Relaxed structures: SiC

In SiC, every Si atom was replaced by Mo, Sn or Hf. Each began in the structure of SiC, and the atoms and the lattice relaxed within its symmetry.

SiC (P3m1), relaxed in LDA:
{"group": "P3m1", "cell": {"a": 3.059, "c": 25.022}, "sites": [["C", "1a", 0, 0, 0.2749], ["C", "1a", 0, 0, 0.4749], ["C", "1a", 0, 0, 0.675], ["C", "1a", 0, 0, 0.875], ["C", "1b", "1/3", "2/3", 0.0752], ["C", "1b", "1/3", "2/3", 0.3751], ["C", "1b", "1/3", "2/3", 0.7752], ["C", "1c", "2/3", "1/3", 0.175], ["C", "1c", "2/3", "1/3", 0.5752], ["C", "1c", "2/3", "1/3", 0.9749], ["Si", "1a", 0, 0, 0.1999], ["Si", "1a", 0, 0, 0.3999], ["Si", "1a", 0, 0, 0.6], ["Si", "1a", 0, 0, 0.8], ["Si", "1b", "1/3", "2/3", 0.2999], ["Si", "1b", "1/3", "2/3", 0.7], ["Si", "1b", "1/3", "2/3", 0], ["Si", "1c", "2/3", "1/3", 0.1], ["Si", "1c", "2/3", "1/3", 0.5], ["Si", "1c", "2/3", "1/3", 0.8999]]}

MoC (P3m1), relaxed in LDA:
{"group": "P3m1", "cell": {"a": 3.505, "c": 21.512}, "sites": [["C", "1a", 0, 0, 0.2841], ["C", "1a", 0, 0, 0.4835], ["C", "1a", 0, 0, 0.6846], ["C", "1a", 0, 0, 0.8876], ["C", "1b", "1/3", "2/3", 0.0896], ["C", "1b", "1/3", "2/3", 0.3854], ["C", "1b", "1/3", "2/3", 0.7907], ["C", "1c", "2/3", "1/3", 0.1875], ["C", "1c", "2/3", "1/3", 0.5859], ["C", "1c", "2/3", "1/3", 0.9851], ["Mo", "1a", 0, 0, 0.1882], ["Mo", "1a", 0, 0, 0.3844], ["Mo", "1a", 0, 0, 0.5847], ["Mo", "1a", 0, 0, 0.786], ["Mo", "1b", "1/3", "2/3", 0.2899], ["Mo", "1b", "1/3", "2/3", 0.6939], ["Mo", "1b", "1/3", "2/3", 0.9927], ["Mo", "1c", "2/3", "1/3", 0.0855], ["Mo", "1c", "2/3", "1/3", 0.491], ["Mo", "1c", "2/3", "1/3", 0.8895]]}

SnC (P3m1), relaxed in LDA:
{"group": "P3m1", "cell": {"a": 3.529, "c": 28.853}, "sites": [["C", "1a", 0, 0, 0.2749], ["C", "1a", 0, 0, 0.4749], ["C", "1a", 0, 0, 0.6749], ["C", "1a", 0, 0, 0.875], ["C", "1b", "1/3", "2/3", 0.0751], ["C", "1b", "1/3", "2/3", 0.3751], ["C", "1b", "1/3", "2/3", 0.7751], ["C", "1c", "2/3", "1/3", 0.175], ["C", "1c", "2/3", "1/3", 0.5751], ["C", "1c", "2/3", "1/3", 0.9749], ["Sn", "1a", 0, 0, 0.2], ["Sn", "1a", 0, 0, 0.4], ["Sn", "1a", 0, 0, 0.6], ["Sn", "1a", 0, 0, 0.8], ["Sn", "1b", "1/3", "2/3", 0.3], ["Sn", "1b", "1/3", "2/3", 0.7], ["Sn", "1b", "1/3", "2/3", 0], ["Sn", "1c", "2/3", "1/3", 0.1], ["Sn", "1c", "2/3", "1/3", 0.5], ["Sn", "1c", "2/3", "1/3", 0.9]]}

HfC (P3m1), relaxed in LDA:
{"group": "P3m1", "cell": {"a": 3.591, "c": 26.889}, "sites": [["C", "1a", 0, 0, 0.2813], ["C", "1a", 0, 0, 0.4793], ["C", "1a", 0, 0, 0.6773], ["C", "1a", 0, 0, 0.8751], ["C", "1b", "1/3", "2/3", 0.0758], ["C", "1b", "1/3", "2/3", 0.3777], ["C", "1b", "1/3", "2/3", 0.7738], ["C", "1c", "2/3", "1/3", 0.1771], ["C", "1c", "2/3", "1/3", 0.5757], ["C", "1c", "2/3", "1/3", 0.9793], ["Hf", "1a", 0, 0, 0.2008], ["Hf", "1a", 0, 0, 0.3988], ["Hf", "1a", 0, 0, 0.5968], ["Hf", "1a", 0, 0, 0.7948], ["Hf", "1b", "1/3", "2/3", 0.2997], ["Hf", "1b", "1/3", "2/3", 0.6957], ["Hf", "1b", "1/3", "2/3", 0.9978], ["Hf", "1c", "2/3", "1/3", 0.0967], ["Hf", "1c", "2/3", "1/3", 0.4976], ["Hf", "1c", "2/3", "1/3", 0.8989]]}
